Relaxed structures: AsSbSeTe2

Sheets with different numbers of (0001) layers were taken from layered AsSbSeTe2, stacked as in the bulk. Each sheet stands free in vacuum, and its atoms and in-plane lattice relaxed.

A sheet of AsSbSeTe2 (R3m), 1 layer, relaxed in PBE+D3(BJ) (VASP):
5
Lattice="4.0426 0 0 -2.0213 3.501 0 0 0 19.8018" pbc="T T F"
Te 0 2.334 6.48
Sb 2.021 1.167 8.297
Se 0 0 10.115
As 0 2.334 11.75
Te 2.021 1.167 13.326

A sheet of AsSbSeTe2 (R3m), 2 layers, relaxed in PBE+D3(BJ) (VASP):
10
Lattice="4.053 0 0 -2.0265 3.51 0 0 0 29.3889" pbc="T T F"
Te 0 2.34 6.46
Sb 2.027 1.17 8.27
Se 0 0 10.084
As 0 2.34 11.709
Te 2.027 1.17 13.288
Te 0 0 16.102
Sb 0 2.34 17.926
Se 2.027 1.17 19.733
As 0 0 21.366
Te 0 2.34 22.932

A sheet of AsSbSeTe2 (R3m), 3 layers, relaxed in PBE+D3(BJ) (VASP):
15
Lattice="4.0571 0 0 -2.0286 3.5136 0 0 0 38.9761" pbc="T T F"
Te 0 2.342 6.446
Sb 2.029 1.171 8.255
Se 0 0 10.066
As 0 2.342 11.69
Te 2.029 1.171 13.268
Te 0 0 16.077
Sb 0 2.342 17.898
Se 2.029 1.171 19.702
As 0 0 21.331
Te 0 2.342 22.9
Te 2.029 1.171 25.71
Sb 0 0 27.533
Se 0 2.342 29.336
As 2.029 1.171 30.968
Te 0 0 32.53
